Tetragonal Sr2YRuO6 from first principles

This crystal was derived from Sr2ScRuO6 (Fm-3m) by rearranging the Sc and Ru atoms into a pattern of space group P4/mmm, then replacing Sc by Y.

Structure relaxed by r2SCAN in the program VASP. Relaxed separately: PBEsol (VASP).

Computing times, on virtual CPUs of a shared Intel Xeon server
Method | k-points | One run
r2SCAN (VASP) | 8×8×4 | not given
r2SCAN (GPAW) | 8×8×4 | 16 min on 8 CPUs
PBEsol (VASP) | 8×8×4 | not given
MVS (VASP) | 8×8×4 | not given
PBEsol+DMFT (w2dynamics) | 8×8×4 | not given
One run is the wall time to compute the 10-atom cell from scratch, at fixed geometry with those k-points, plus any analysis of its bands, orbitals and charges, which differs between methods. DMFT's k-points and times are for primitive cells, which can have fewer atoms, and one run covers its bands and all the iterations of its loop.

A machine-learned potential finds that this structure, once disturbed, distorts and gains at least 99 meV per atom. r2SCAN tends to overstate a metal's moments. r2SCAN often misses the gap of magnetic compounds like this one. The density of states is a broadened average over interpolated bands, and can be 20% or more from the value at the Fermi level itself. Bulk Sr2YRuO6 was computed with parallel spins. At its relaxed geometry under PBEsol, one antiparallel start ends within 15 meV per magnetic atom, so the true order is left open. That test may not hold for r2SCAN, which finds much larger moments.

The crystal is tetragonal (P4/mmm). Its primitive cell in JSON:
{"lattice_angstrom": [[-4.1589, 0.0, 0.0], [0.0, 0.0, -4.1589], [0.0, -8.2257, 0.0]], "species": ["O", "O", "O", "O", "O", "O", "Y", "Ru", "Sr", "Sr"], "fractional": [[0.485, 0.0, 0.5], [0.485, 0.0, 0.0], [0.985, 0.0, 0.7281], [0.985, 0.0, 0.2719], [0.985, 0.5, 0.5], [0.985, 0.5, 0.0], [0.985, 0.0, 0.0], [0.985, 0.0, 0.5], [0.485, 0.5, 0.7535], [0.485, 0.5, 0.2465]]}

At 0 K, the machine-learned potential SevenNet-0 finds it unstable against strain.

Formation energy (eV/atom): r2SCAN gives −2.532, PBEsol gives −2.331
Spin moment per atom (μB): r2SCAN gives 0.29, PBEsol gives 0.26
Volume per atom (Å³): r2SCAN gives 14.23, PBEsol gives 13.97
Density of states at E_F (states/eV per atom): r2SCAN gives 0.20, PBEsol gives 0.39

It has no band gap in r2SCAN. In GPAW, r2SCAN gives a density of states at E_F of 0.13 states/eV per atom. With 10×10×5 k-points in place of 8×8×4, r2SCAN gives a spin moment per atom of 0.26 μB and a density of states at E_F of 0.16 states/eV per atom. The hybrid HSE06 in the program VASP has no result, as it failed a test of convergence. Dynamical mean-field theory (PBEsol+DMFT in w2dynamics; U = 4.8 eV and J = 0.62 eV on Ru d; a static U of 8 eV on O p) describes the paramagnet at 600 K. Such results depend on U and J, and some true Mott insulators stay metals. The paramagnet is a bad metal, in which d electrons of Ru scatter too strongly to form quasiparticles, so it has no mass enhancement. It has unscreened d moments of up to 2.3 μB.